Computed properties of FeGe2C6P6 (P-31m)

FeGe2C6P6 was derived from FePb2C6N6 (P-3) by replacing N by P, then replacing Pb by Ge.

Our DFT code relaxed the cell in rVV10, with our DFT code's soft PAW datasets, plane waves to 420 eV, Gaussian smearing of 0.02 eV. That geometry also served for the hybrid HSE06 (VASP).

Computing times, on virtual CPUs of a shared AMD EPYC server
Method | k-points | One run
rVV10 (our DFT code) | 4×4×4 | 25 s on 1 CPU
r2SCAN+rVV10 (our DFT code) | 4×4×4 | 18 s on 1 CPU
r2SCAN0 (VASP) | 2×2×2 | not given
HSE06 (VASP) | 2×2×2 | not given
One run is the wall time to compute the 15-atom cell from scratch, at fixed geometry with those k-points, plus any analysis of its bands, orbitals and charges, which differs between methods.

A machine-learned potential finds that this structure, once disturbed, distorts and gains at least 5 meV per atom. The properties listed below are for a state with no moment on Fe. The formation energy's elemental references include diamond-cubic C and orthorhombic P. The geometry comes from the rVV10 functional, which tends to make lattice constants too large, by up to about 3%.

Property | Method and value
Band gap (eV) | rVV10 gives 0.69, HSE06 gives 1.28
Formation energy (eV/atom) | rVV10 gives 0.976
Volume per atom (Å³) | rVV10 gives 20.05
Bulk modulus (GPa) | rVV10 gives 29

In rVV10 the gap is indirect; the valence edge is mainly Fe d, P p and C p; the conduction edge is mainly C p and Ge p. r2SCAN0 typically makes a semiconductor's gap 0.7 eV too wide. The hybrid r2SCAN0 in the program VASP disagrees on the band gap, giving 1.96 eV. Local-orbital LDA in the program CP2K disagrees on the volume per atom, giving 17.82 Å³.

At 0 K, rVV10 finds a vibration that is very soft or unstable, though r2SCAN+rVV10 in our DFT code finds no imaginary vibration at the zone centre. In rVV10 it is unstable against its elements.

data_FeGe2C6P6
_symmetry_space_group_name_H-M 'P-31m'
_symmetry_Int_Tables_number 162
_cell_length_a 7.313
_cell_length_b 7.313
_cell_length_c 6.494
_cell_angle_alpha 90
_cell_angle_beta 90
_cell_angle_gamma 120
loop_
_atom_site_label
_atom_site_fract_x
_atom_site_fract_y
_atom_site_fract_z
C1 0 0.7874 0.1618
P1 0 0.5804 0.2495
Fe1 0 0 0
Ge1 0.3333 0.6667 0.5